PbGeSeTe (P4/mmm)

This crystal was built from SnGeSeTe (P4/mmm; itself made from GeSe by substitution) by replacing Sn by Pb.

r2SCAN: meta-GGA DFT (our DFT code), gave the structure
PBEsol: plane-wave DFT (VASP), relaxed for itself
PET-OMat-S: machine-learned potential, relaxed for itself

Computing times, on virtual CPUs of a shared Intel Xeon (Granite Rapids) server
Method | k-points | One run
r2SCAN (our DFT code) | 8×8×6 | 1.9 min on 1 CPU
r2SCAN (GPAW) | 8×8×6 | not given
PBEsol (VASP) | 8×8×6 | not given
SCAN (VASP) | 8×8×6 | not given
PET-OMat-S | n/a | under 1 s on 1 CPU
One run is the wall time to compute the 4-atom cell from scratch, at fixed geometry with those k-points, plus any analysis of its bands, orbitals and charges, which differs between methods.

A machine-learned potential finds that this structure, once disturbed, distorts and gains at least 82 meV per atom.

Formation energy (eV/atom): r2SCAN gives −0.186, PBEsol gives −0.171, PET-OMat-S gives −0.193
Volume per atom (Å³): r2SCAN gives 29.03, PBEsol gives 27.94, PET-OMat-S gives 29.66
Bulk modulus (GPa): PET-OMat-S gives 46
Shear modulus (GPa): PET-OMat-S gives 23
Debye temperature from elasticity (K): PET-OMat-S gives 199
Highest TO phonon at Γ (cm⁻¹): PET-OMat-S gives 96

It has no band gap in r2SCAN.

The polar vibrations of monochalcogenides of Ge, Sn or Pb are sensitive to the pseudopotential, the basis and, with a narrow gap or none, the k-mesh. Under one functional, two programs can differ on them by tens of cm⁻¹, and even on whether the cell is stable, so a difference between methods needn't come from the functional. At 0 K, local-orbital PBEsol in the program CP2K finds it unstable, with imaginary vibration at the zone centre (down to 126i cm⁻¹).

The crystal is tetragonal (P4/mmm). Its primitive cell in POSCAR format:
PbGeSeTe
1.0
4.38 0 0
0 4.38 0
0 0 6.0525
Ge Se Pb Te
1 1 1 1
Direct
0 0 0
0.5 0.5 0
0.5 0.5 0.5
0 0 0.5

Ge has 4 Se at 3.10 and 2 Te at 3.03 Å.